Computed properties of AlCoPtNi (Pmmm)

This crystal was derived from FeCoPtNi (Pmmm; itself made from Ni3Fe by substitution) by replacing Fe by Al.

Method
Structure relaxed by PBEsol in the program Quantum ESPRESSO. Also run on that structure: MS2 (VASP). Relaxed separately: the machine-learned potential PET-OMat-S and PBE (VASP).

Computing times, on virtual CPUs of a shared server
Method | k-points | One run
PBEsol (Quantum ESPRESSO) | 11×11×11 | 1.9 min on 8 CPUs
PBE (VASP) | 11×11×11 | not given
MS2 (VASP) | 11×11×11 | not given
PET-OMat-S | n/a | under 1 s on 1 CPU
One run is the wall time to compute the 4-atom cell from scratch, at fixed geometry with those k-points, plus any analysis of its bands, orbitals and charges, which differs between methods.

The density of states is a broadened average over interpolated bands, and can be 20% or more from the value at the Fermi level itself. The Fermi velocity is from interpolated bands, which at times puts it 10 to 20% too low. Bulk AlCoPtNi was computed with parallel spins. At its relaxed geometry under PBEsol, one antiparallel start ends about 30 meV per magnetic atom higher, and no other order was tried.

Properties
Property | PBEsol | PET-OMat-S | MS2 | PBE
Formation energy (eV/atom) | −0.453 | −0.469 | n/a | −0.467
Spin moment per atom (μB) | 0.45 | n/a | 0.50 | 0.45
Volume per atom (Å³) | 12.21 | 12.65 | n/a | 12.70
Bulk modulus (GPa) | n/a | 180 | n/a | n/a
Density of states at E_F (states/eV per atom) | 1.01 | n/a | 0.57 | 1.03
Mean Fermi velocity (10⁵ m/s) | 2.3 | n/a | 3.2 | 2.2

It has no band gap in PBEsol, and the states at the Fermi level are mainly Co d and Ni d. Local-orbital PBE in the program CP2K has no result, as it didn't converge within the allowed steps.

Stability
At 0 K, PET-OMat-S finds no imaginary vibration in a supercell of 32 atoms.

Structure
The crystal is orthorhombic (Pmmm). Its primitive cell in POSCAR format:
AlCoPtNi
1.0
3.6501 0 0
0 3.6071 0
0 0 3.7107
Al Co Ni Pt
1 1 1 1
Direct
0 0 0
0 0.5 0.5
0.5 0 0.5
0.5 0.5 0